Relaxed structures: TiNbO4

In TiNbO4, every O atom was replaced by S or Se. Each began in the structure of TiNbO4, and the atoms and the lattice relaxed within its symmetry.

TiNbO4 (C2/m), relaxed in PBEsol (Quantum ESPRESSO):
{"group": "C2/m", "cell": {"a": 12.093, "b": 3.947, "c": 6.609, "beta": 107.3}, "sites": [["Nb", "4i", 0.1084, 0, 0.7191], ["O", "4i", 0.059, 0, 0.3624], ["O", "4i", 0.1245, 0.5, 0.6853], ["O", "4i", 0.1467, 0, 0.0117], ["O", "4i", 0.2341, 0.5, 0.3507], ["Ti", "4i", 0.2058, 0, 0.306]]}

TiNbO4 (C2/m), relaxed in r2SCAN (VASP):
{"group": "C2/m", "cell": {"a": 12.191, "b": 3.944, "c": 6.656, "beta": 107.3}, "sites": [["Nb", "4i", 0.1072, 0, 0.7219], ["O", "4i", 0.0582, 0, 0.362], ["O", "4i", 0.1264, 0.5, 0.6865], ["O", "4i", 0.1449, 0, 0.0117], ["O", "4i", 0.2363, 0.5, 0.3511], ["Ti", "4i", 0.2044, 0, 0.306]]}

TiNbS4 (C2/m), unstable to distortion according to a learned potential, relaxed in PBEsol (Quantum ESPRESSO):
{"group": "C2/m", "cell": {"a": 14.376, "b": 4.837, "c": 7.576, "beta": 107.87}, "sites": [["Nb", "4i", 0.1104, 0, 0.6861], ["S", "4i", 0.0591, 0, 0.3345], ["S", "4i", 0.1086, 0.5, 0.6647], ["S", "4i", 0.1671, 0, 0.0031], ["S", "4i", 0.2176, 0.5, 0.3326], ["Ti", "4i", 0.2227, 0, 0.3243]]}

TiNbS4 (C2/m), unstable to distortion according to a learned potential, relaxed in r2SCAN (VASP):
{"group": "C2/m", "cell": {"a": 14.466, "b": 4.903, "c": 7.779, "beta": 107.0}, "sites": [["Nb", "4i", 0.1112, 0, 0.7063], ["S", "4i", 0.0612, 0, 0.3563], ["S", "4i", 0.1145, 0.5, 0.6817], ["S", "4i", 0.1547, 0, 0.0085], ["S", "4i", 0.2213, 0.5, 0.3366], ["Ti", "4i", 0.223, 0, 0.3276]]}
